Crystal record: BaAl2ZrS6 (I-42m)

BaAl2ZrS6 was built from SrAl2ZrO6 (I-42m; itself made from LaAlO3 by substitution) by replacing Sr by Ba, then replacing O by S.

Structure relaxed by PBE in the program VASP. Also run on that structure: the hybrid HSE06@PBE (GPAW). Relaxed separately: the machine-learned potential SevenNet-l3i5.

Computing times, on virtual CPUs of a shared server
Method | k-points | One run
PBE (VASP) | 6×6×6 | not given
HSE06@PBE (GPAW) | 3×3×3 | 2.5 min on 4 CPUs
SevenNet-l3i5 | n/a | under 1 s on 1 CPU
One run is the wall time to compute the 10-atom cell from scratch, at fixed geometry with those k-points, plus any analysis of its bands, orbitals and charges, which differs between methods.

A machine-learned potential finds that this structure, once disturbed, distorts and gains at least 121 meV per atom. The formation energy's elemental references include the S8 molecule.

Property | Method and value
Band gap (eV) | PBE gives 0.40, HSE06@PBE gives 1.42
Formation energy (eV/atom) | PBE gives −1.175, SevenNet-l3i5 gives −1.172
Volume per atom (Å³) | PBE gives 20.23, SevenNet-l3i5 gives 20.37
Harmonic-mean electron mass (m_e) | PBE gives 0.650
Harmonic-mean hole mass (m_e) | PBE gives 0.39

In PBE the gap is indirect; the valence edge is mainly S p; the conduction edge is mainly Zr d.

At 0 K, SevenNet-l3i5 finds it unstable, with imaginary vibration at the zone centre (down to 219i cm⁻¹).

The crystal is tetragonal (I-42m). Its primitive cell in extended XYZ format, in Å:
10
Lattice="-3.2215 3.2215 4.873 3.2215 -3.2215 4.873 3.2215 3.2215 -4.873" pbc="T T T"
S 2.068 2.068 2.836
S 1.154 1.154 7.709
S 1.154 -1.154 2.037
S -1.154 1.154 2.037
S 0 3.222 0
S 3.222 0 0
Al 0 3.222 2.436
Al 3.222 0 2.436
Ba 0 0 4.873
Zr 0 0 0

Zr has 8 S at 2.61 to 3.22 Å; Al has 6 S at 2.40 to 2.44 Å.